Orthorhombic Co3Fe3P4 from first principles

Co3Fe3P4 was built from Ru3Ni3P4 (Pmm2; itself made from Rh3P2 by substitution) by replacing Ru by Co, then replacing Ni by Fe.

How was it computed?
We optimised the atoms and lattice with plane-wave PBE in our DFT code, keeping the symmetry. We then ran r2SCAN (our DFT code) and LDA (VASP) on the result.

Computing times, on virtual CPUs of a shared Intel Xeon (Granite Rapids) server
Method | k-points | One run
PBE (our DFT code) | 11×5×6 | 82 s on 8 CPUs
LDA (VASP) | 11×5×6 | not given
r2SCAN (our DFT code) | 11×5×6 | 8.6 min on 2 CPUs
One run is the wall time to compute the 10-atom cell from scratch, at fixed geometry with those k-points, plus any analysis of its bands, orbitals and charges, which differs between methods.

A machine-learned potential finds that this structure, once disturbed, distorts and gains at least 8 meV per atom. The density of states is a broadened average over interpolated bands, and can be 20% or more from the value at the Fermi level itself. The formation energy's elemental references include orthorhombic P. The spins were started parallel, and another order may lie lower.

Where are the atoms?
The crystal is orthorhombic (Pmm2). Its primitive cell in extended XYZ format, in Å:
10
Lattice="0 0 3.1505 0 -6.2553 0 5.9495 0 0" pbc="T T T"
P 4.392 0 0
P 1.533 -1.606 1.575
P 4.427 -3.128 0
P 1.533 -4.65 1.575
Fe 0.004 -1.531 0
Fe 2.185 0 0
Fe 0.004 -4.724 0
Co 3.759 -1.576 1.575
Co 2.203 -3.128 0
Co 3.759 -4.679 1.575

What does the calculation predict?
Property | PBE | r2SCAN | LDA
Formation energy (eV/atom) | −0.448 | n/a | n/a
Spin moment per atom (μB) | 0.43 | 0.47 | 0.40
Volume per atom (Å³) | 11.73 | n/a | n/a
Density of states within 0.4 eV of E_F (states/eV per atom) | 0.82 | 0.56 | 0.96

It has no band gap in PBE, and the states at the Fermi level are mainly Fe d and Co d. Local-orbital PBEsol in the program CP2K has no result, as it didn't converge within the allowed steps. The machine-learned potential SevenNet-0 has no result, as it relaxes the crystal to another structure.